Relaxed structures: BN

Biaxial strain was applied to BN in the (0001) plane. Positive strain is tensile. The atoms and the rest of the lattice relaxed, so that the only stress is the imposed one.

BN (P63/mmc), -1% biaxial strain in the (0001) plane, relaxed in rVV10 (doubtful):
{"group": "P6_3/mmc", "cell": {"a": 2.491, "c": 6.679}, "sites": [["B", "2b", 0, 0, 0.25], ["N", "2d", "1/3", "2/3", 0.75]]}

BN (P63/mmc), +1% biaxial strain in the (0001) plane, relaxed in rVV10 (doubtful):
{"group": "P6_3/mmc", "cell": {"a": 2.541, "c": 6.702}, "sites": [["B", "2b", 0, 0, 0.25], ["N", "2d", "1/3", "2/3", 0.75]]}

BN (P63/mmc), +2% biaxial strain in the (0001) plane, relaxed in rVV10 (doubtful):
{"group": "P6_3/mmc", "cell": {"a": 2.566, "c": 6.711}, "sites": [["B", "2b", 0, 0, 0.25], ["N", "2d", "1/3", "2/3", 0.75]]}

BN (P63/mmc), +2% biaxial strain in the (0001) plane, other dimensions held, relaxed in rVV10 (doubtful):
{"group": "P6_3/mmc", "cell": {"a": 2.566, "c": 6.69}, "sites": [["B", "2b", 0, 0, 0.25], ["N", "2d", "1/3", "2/3", 0.75]]}
